LiTlGe (P63mc)

The starting structure is that of LiGaGe (P6_3mc), with Ga replaced by Tl.

PBEsol: plane-wave DFT (GPAW), gave the structure
MACE-MPA-0: machine-learned potential, relaxed for itself

Computing times, on virtual CPUs of a shared server
Method | k-points | One run
PBEsol (GPAW) | 9×9×5 | 57 s on 2 CPUs
MACE-MPA-0 | n/a | under 1 s on 1 CPU
One run is the wall time to compute the 6-atom cell from scratch, at fixed geometry with those k-points, plus any analysis of its bands, orbitals and charges, which differs between methods.

The density of states is a broadened average over interpolated bands, and can be 20% or more from the value at the Fermi level itself.

data_LiTlGe
_symmetry_space_group_name_H-M 'P63mc'
_symmetry_Int_Tables_number 186
_cell_length_a 4.492
_cell_length_b 4.492
_cell_length_c 7.401
_cell_angle_alpha 90
_cell_angle_beta 90
_cell_angle_gamma 120
loop_
_atom_site_label
_atom_site_fract_x
_atom_site_fract_y
_atom_site_fract_z
Li1 0 0 0.2741
Ge1 0.3333 0.6667 0.4267
Tl1 0.3333 0.6667 0.0492

At 0 K, PBEsol finds no imaginary vibration at the zone centre.

Property | Method and value
Formation energy (eV/atom) | PBEsol gives −0.076, MACE-MPA-0 gives −0.018
Volume per atom (Å³) | PBEsol gives 21.55, MACE-MPA-0 gives 23.03
Bulk modulus (GPa) | PBEsol gives 43, MACE-MPA-0 gives 31
Density of states at E_F (states/eV per atom) | PBEsol gives 0.18
Shear modulus (GPa) | PBEsol gives 20, MACE-MPA-0 gives 5
Highest phonon at Γ (cm⁻¹) | PBEsol gives 213, MACE-MPA-0 gives 183

It has no band gap in PBEsol.